Computed properties of ZrNiCuAl (F-43m)

The starting structure is a calculated one from the Open Quantum Materials Database.

r2SCAN: meta-GGA DFT (our DFT code), gave the structure
HSE06: hybrid DFT (our DFT code), relaxed for itself

Computing times, on virtual CPUs of a shared Intel Xeon server
Method | k-points | One run
r2SCAN (our DFT code) | 11×11×11 | 41 s on 1 CPU
r2SCAN (VASP) | 11×11×11 | not given
rSCAN (VASP) | 11×11×11 | not given
HISS (our DFT code) | 9×9×9 | 62 s on 4 CPUs
HSE06 (our DFT code) | 9×9×9 | 61 s on 4 CPUs
One run is the wall time to compute the 4-atom cell from scratch, at fixed geometry with those k-points, plus any analysis of its bands, orbitals and charges, which differs between methods.

The properties listed below are for a state with no moment on Ni. The plasma energy is the unscreened one, from the bands' slopes on the Fermi surface, which was sampled on a fine grid of its own, and not on the k-mesh. It is not the plasmon's energy, which is shifted by transitions between bands. Among metals that have been measured, Drude fits to optical data mostly come within 10% of such values for simple and noble metals. They are up to about 40% lower for transition metals and their compounds, and lower still for strongly correlated ones. The product ρλ of resistivity and mean free path follows from the Fermi surface alone, which was sampled on a fine grid of its own, and not on the k-mesh. It assumes one mean free path λ for all electrons, and gives neither ρ nor λ by itself. The smaller it is, the less resistivity a thin film's or wire's surfaces add. As a guide to real films it is rough: among metals that have been measured, fits to resistivity against thickness match it for some, and are larger for most, at times tenfold. HSE06 tends to make a metal's bands too wide and its moments too large, so a GGA is often nearer to measurement.

Formation energy (eV/atom): r2SCAN gives −0.520, HSE06 gives −0.534
Volume per atom (Å³): r2SCAN gives 14.46, HSE06 gives 14.53
Drude plasma energy (mean over directions), in eV: r2SCAN gives 3.46
Resistivity times mean free path, ρλ (mean over directions), in 10⁻¹⁶ Ω m²: r2SCAN gives 17.5

It has no band gap in r2SCAN, and the states at the Fermi level are mainly Zr d and Ni d. It has none in HISS or HSE06 either.

At 0 K, r2SCAN finds no imaginary vibration at the zone centre.

data_ZrNiCuAl
_symmetry_space_group_name_H-M 'F-43m'
_symmetry_Int_Tables_number 216
_cell_length_a 6.139
_cell_length_b 6.139
_cell_length_c 6.139
_cell_angle_alpha 90
_cell_angle_beta 90
_cell_angle_gamma 90
loop_
_atom_site_label
_atom_site_fract_x
_atom_site_fract_y
_atom_site_fract_z
Al1 0 0 0.5
Ni1 0.25 0.25 0.25
Cu1 0.25 0.25 0.75
Zr1 0 0 0